Relaxed structures: CeCoSb2

Films of CeCoSb2 with (101) faces were cut to different thicknesses. Each has the bulk's composition, and bare surfaces. The in-plane lattice was held at the bulk's, and all atoms relaxed.

CeCoSb2 (P4/nmm), spin-polarized, relaxed in r2SCAN (doubtful):
{"group": "P4/nmm", "origin": 2, "cell": {"a": 4.389, "c": 9.719}, "sites": [["Ce", "2c", 0.25, 0.25, 0.766], ["Co", "2a", 0.25, 0.75, 0], ["Sb", "2b", 0.25, 0.75, 0.5], ["Sb", "2c", 0.25, 0.25, 0.134]]}

The (101) surface of CeCoSb2 (P4/nmm), 11.8 Å film, spin-polarized, relaxed in PBEsol:
24
Lattice="10.3211 0 0 0 4.3143 0 0 0 23.9298" pbc="T T F"
Sb 8.606 0 6.357
Sb 4.087 0 6.984
Co 8.826 2.157 7.563
Ce 6.694 2.157 7.929
Ce 0.978 0 8.044
Sb 3.429 2.157 8.83
Co 8.654 0 9.07
Sb 9.853 2.157 9.822
Sb 6.456 0 10.327
Sb 2.416 0 10.979
Co 7.623 2.157 11.055
Ce 4.762 2.157 11.865
Ce 9.568 0 12.065
Co 6.707 0 12.874
Sb 1.593 2.157 12.95
Sb 7.874 2.157 13.603
Sb 4.477 0 14.108
Co 5.676 2.157 14.859
Sb 0.58 0 15.1
Ce 3.031 2.157 15.885
Ce 7.636 0 16
Co 5.504 0 16.367
Sb 10.243 2.157 16.946
Sb 5.724 2.157 17.573
